Relaxed structures: K2UO4

In K2UO4, every K atom was replaced by Li, Na or Ag. Each began in the structure of K2UO4, and the atoms and the lattice relaxed within its symmetry.

K2UO4 (I4/mmm), relaxed in r2SCAN-L (VASP):
{"group": "I4/mmm", "cell": {"a": 4.34, "c": 13.226}, "sites": [["K", "4e", 0, 0, 0.3483], ["O", "4c", 0, 0.5, 0], ["O", "4e", 0, 0, 0.1473], ["U", "2a", 0, 0, 0]]}

K2UO4 (I4/mmm), relaxed in HISS+SOC (our DFT code):
{"group": "I4/mmm", "cell": {"a": 4.33, "c": 13.053}, "sites": [["K", "4e", 0, 0, 0.3503], ["O", "4c", 0, 0.5, 0], ["O", "4e", 0, 0, 0.1437], ["U", "2a", 0, 0, 0]]}

Li2UO4 (I4/mmm), unstable to distortion according to a learned potential, relaxed in r2SCAN+D3(BJ) (our DFT code):
{"group": "I4/mmm", "cell": {"a": 4.335, "c": 10.25}, "sites": [["Li", "4e", 0, 0, 0.3605], ["O", "4c", 0, 0.5, 0], ["O", "4e", 0, 0, 0.1841], ["U", "2a", 0, 0, 0]]}

Li2UO4 (I4/mmm), unstable to distortion according to a learned potential, relaxed in r2SCAN-L (VASP):
{"group": "I4/mmm", "cell": {"a": 4.351, "c": 10.313}, "sites": [["Li", "4e", 0, 0, 0.3599], ["O", "4c", 0, 0.5, 0], ["O", "4e", 0, 0, 0.185], ["U", "2a", 0, 0, 0]]}

Li2UO4 (I4/mmm), unstable to distortion according to a learned potential, relaxed in HISS+SOC (our DFT code):
{"group": "I4/mmm", "cell": {"a": 4.33, "c": 10.134}, "sites": [["Li", "4e", 0, 0, 0.3611], ["O", "4c", 0, 0.5, 0], ["O", "4e", 0, 0, 0.1817], ["U", "2a", 0, 0, 0]]}

Na2UO4 (I4/mmm), unstable to distortion according to a learned potential, relaxed in r2SCAN+D3(BJ) (our DFT code):
{"group": "I4/mmm", "cell": {"a": 4.324, "c": 11.574}, "sites": [["Na", "4e", 0, 0, 0.356], ["O", "4c", 0, 0.5, 0], ["O", "4e", 0, 0, 0.1644], ["U", "2a", 0, 0, 0]]}

Na2UO4 (I4/mmm), unstable to distortion according to a learned potential, relaxed in r2SCAN-L (VASP):
{"group": "I4/mmm", "cell": {"a": 4.333, "c": 11.665}, "sites": [["Na", "4e", 0, 0, 0.3545], ["O", "4c", 0, 0.5, 0], ["O", "4e", 0, 0, 0.1649], ["U", "2a", 0, 0, 0]]}

Na2UO4 (I4/mmm), unstable to distortion according to a learned potential, relaxed in HSE06 (our DFT code):
{"group": "I4/mmm", "cell": {"a": 4.341, "c": 11.554}, "sites": [["Na", "4e", 0, 0, 0.3567], ["O", "4c", 0, 0.5, 0], ["O", "4e", 0, 0, 0.1621], ["U", "2a", 0, 0, 0]]}

Na2UO4 (I4/mmm), unstable to distortion according to a learned potential, relaxed in HISS+SOC (our DFT code):
{"group": "I4/mmm", "cell": {"a": 4.329, "c": 11.473}, "sites": [["Na", "4e", 0, 0, 0.3569], ["O", "4c", 0, 0.5, 0], ["O", "4e", 0, 0, 0.1616], ["U", "2a", 0, 0, 0]]}

Ag2UO4 (I4/mmm), unstable to distortion according to a learned potential, relaxed in r2SCAN (our DFT code):
{"group": "I4/mmm", "cell": {"a": 4.4, "c": 11.122}, "sites": [["Ag", "4e", 0, 0, 0.3674], ["O", "4c", 0, 0.5, 0], ["O", "4e", 0, 0, 0.1702], ["U", "2a", 0, 0, 0]]}

Ag2UO4 (I4/mmm), unstable to distortion according to a learned potential, relaxed in r2SCAN+D3(BJ) (our DFT code):
{"group": "I4/mmm", "cell": {"a": 4.383, "c": 11.08}, "sites": [["Ag", "4e", 0, 0, 0.3677], ["O", "4c", 0, 0.5, 0], ["O", "4e", 0, 0, 0.1708], ["U", "2a", 0, 0, 0]]}

Ag2UO4 (I4/mmm), unstable to distortion according to a learned potential, relaxed in r2SCAN-L (VASP):
{"group": "I4/mmm", "cell": {"a": 4.397, "c": 11.253}, "sites": [["Ag", "4e", 0, 0, 0.3653], ["O", "4c", 0, 0.5, 0], ["O", "4e", 0, 0, 0.1703], ["U", "2a", 0, 0, 0]]}

Ag2UO4 (I4/mmm), unstable to distortion according to a learned potential, relaxed in HISS+SOC (our DFT code):
{"group": "I4/mmm", "cell": {"a": 4.387, "c": 11.196}, "sites": [["Ag", "4e", 0, 0, 0.3641], ["O", "4c", 0, 0.5, 0], ["O", "4e", 0, 0, 0.1645], ["U", "2a", 0, 0, 0]]}
